Crystal record: FeNbSe4 (P2/m)

FeNbSe4 was modelled from FeNbS4 (P2/m; itself made from VSe2 by substitution) by replacing S by Se.

We optimised the atoms and lattice with plane-wave rev-vdW-DF2 in VASP, keeping the symmetry.

Computing times, on virtual CPUs of a shared server
Method | k-points | One run
rev-vdW-DF2 (VASP) | 7×12×7 | 3 min on 12 CPUs
One run is the wall time to compute the 6-atom cell from scratch, at fixed geometry with those k-points, plus any analysis of its bands, orbitals and charges, which differs between methods.

A machine-learned potential finds that this structure, once disturbed, distorts and gains at least 48 meV per atom. The density of states is a broadened average over interpolated bands, and can be 20% or more from the value at the Fermi level itself. The spins were started parallel, and another order may lie lower.

The crystal is monoclinic (P2/m). Its primitive cell in JSON:
{"lattice_angstrom": [[5.7296, 0.0, -0.0501], [0.0, 3.4269, 0.0], [-0.0498, 0.0, 6.2085]], "species": ["Se", "Se", "Se", "Se", "Fe", "Nb"], "fractional": [[0.3144, 0.0, 0.7345], [0.1465, 0.5, 0.2441], [0.8535, 0.5, 0.7559], [0.6856, 0.0, 0.2655], [0.0, 0.0, 0.0], [0.5, 0.5, 0.0]]}

Method | Formation energy (eV/atom) | Spin moment per atom (μB) | Volume per atom (Å³) | Density of states at E_F (states/eV per atom)
rev-vdW-DF2 | −0.530 | 0.13 | 20.32 | 0.53

It has no band gap in rev-vdW-DF2, and the states at the Fermi level are mainly Fe d and Se p.